Computed properties of BaCaCu2AsSb (Pmm2)

BaCaCu2AsSb was derived from Ca2Cu2AsSb (P-6m2) by rearranging the As and Sb atoms into a pattern of space group Pmma, then making a 2 + 2 superlattice of Ca and Ba (001) planes ({10-10} on the underlying hexagonal axes).

Structure relaxed by r2SCAN in the program VASP. Also run on that structure: the hybrid HSE06 (VASP). Relaxed separately: PBEsol (VASP).

Computing times, on virtual CPUs of a shared AMD EPYC server
Method | k-points | One run
r2SCAN (VASP) | 5×3×2 | not given
r2SCAN (GPAW) | 5×3×2 | 66 min on 8 CPUs
PBEsol (VASP) | 5×3×2 | not given
HSE06 (VASP) | 3×2×1 | not given
One run is the wall time to compute the 24-atom cell from scratch, at fixed geometry with those k-points, plus any analysis of its bands, orbitals and charges, which differs between methods.

Spin-orbit coupling is left out of the properties listed below, though the crystal holds Sb.

The crystal is orthorhombic (Pmm2). Its primitive cell in fractional coordinates:
a, b, c = 4.388, 8.84, 15.26 Å; α, β, γ = 90°, 90°, 90°
Ba 0 0.7584 0.0048
Ba 0.5 0.7606 0.7448
Ba 0 0.2619 0.0048
Ba 0.5 0.2597 0.7448
Ca 0 0.761 0.4947
Ca 0.5 0.7607 0.2553
Ca 0 0.2593 0.4947
Ca 0.5 0.2596 0.2553
Cu 0.5 0.0101 0.5822
Cu 0.5 0.0101 0.0988
Cu 0 0.0101 0.8219
Cu 0 0.0101 0.3275
Cu 0 0.5101 0.6668
Cu 0 0.5101 0.1842
Cu 0.5 0.5101 0.9115
Cu 0.5 0.5101 0.4064
As 0 0.0101 0.6551
As 0 0.0101 0.1734
As 0 0.5101 0.8329
As 0 0.5101 0.3381
Sb 0.5 0.0101 0.9168
Sb 0.5 0.0101 0.4146
Sb 0.5 0.5101 0.5734
Sb 0.5 0.5101 0.0971

Property | Method and value
Band gap (eV) | r2SCAN gives 0.00, HSE06 gives 0.33, PBEsol gives 0.00
Formation energy (eV/atom) | r2SCAN gives −0.820, PBEsol gives −0.698
Volume per atom (Å³) | r2SCAN gives 24.67, PBEsol gives 23.81

It has no band gap in r2SCAN.

At 0 K, the machine-learned potential PET-OMat-S finds no imaginary vibration in a supercell of 48 atoms.